Relaxed structures: ZrN

One point defect at a time was put into ZrN: Zr vacancy; C interstitial; H interstitial. The perfect cell has 54 atoms. Its lattice was held, and the atoms relaxed.

A neutral Zr vacancy in ZrN (Fm-3m), 54-atom cell, relaxed in PBE:
{"group": "Fm-3m", "cell": {"a": 13.785}, "sites": [["N", "4a", 0, 0, 0], ["N", "24e", 0, 0, 0.3272], ["N", "32f", 0.1667, 0.1667, 0.3333], ["N", "48h", 0, 0.1676, 0.1676], ["Zr", "24e", 0, 0, 0.1627], ["Zr", "32f", 0.1665, 0.1665, 0.1665], ["Zr", "48i", 0, 0.163, 0.337]]}

A neutral C interstitial in ZrN (Fm-3m), 54-atom cell, relaxed in PBE:
{"group": "R3m", "cell": {"a": 9.747, "c": 23.876}, "sites": [["C", "3a", 0, 0, 0.3336], ["N", "3a", 0, 0, 0.3932], ["N", "3a", 0, 0, 0.6655], ["N", "3a", 0, 0, 0.9994], ["N", "9b", 0.1087, 0.2175, 0.5524], ["N", "9b", 0.1102, 0.5551, 0.8879], ["N", "9b", 0.1104, 0.2208, 0.8882], ["N", "9b", 0.2106, 0.4212, 0.1134], ["N", "9b", 0.2186, 0.1093, 0.7773], ["N", "9b", 0.2215, 0.1107, 0.1102], ["N", "18c", 0.0007, 0.3368, 0.3317], ["Zr", "3a", 0, 0, 0.1661], ["Zr", "3a", 0, 0, 0.4907], ["Zr", "3a", 0, 0, 0.8323], ["Zr", "9b", 0.0921, 0.5461, 0.0535], ["Zr", "9b", 0.1105, 0.5553, 0.3883], ["Zr", "9b", 0.111, 0.2221, 0.0545], ["Zr", "9b", 0.2201, 0.1101, 0.6087], ["Zr", "9b", 0.2214, 0.1107, 0.9434], ["Zr", "9b", 0.2219, 0.111, 0.2765], ["Zr", "18c", 0.0002, 0.3353, 0.4999]]}

A neutral H interstitial in ZrN (Fm-3m), 54-atom cell, relaxed in PBE:
{"group": "F-43m", "cell": {"a": 13.785}, "sites": [["H", "4d", 0.25, 0.25, 0.75], ["N", "4a", 0, 0, 0], ["N", "16e", 0.1612, 0.1612, 0.6612], ["N", "16e", 0.1667, 0.1667, 0.3333], ["N", "24f", 0, 0, 0.3331], ["N", "48h", 0.0008, 0.1669, 0.8331], ["Zr", "4b", 0, 0, 0.5], ["Zr", "16e", 0.1669, 0.1669, 0.1669], ["Zr", "16e", 0.1675, 0.1675, 0.8325], ["Zr", "24f", 0, 0, 0.1662], ["Zr", "48h", 0.0006, 0.1665, 0.3335]]}
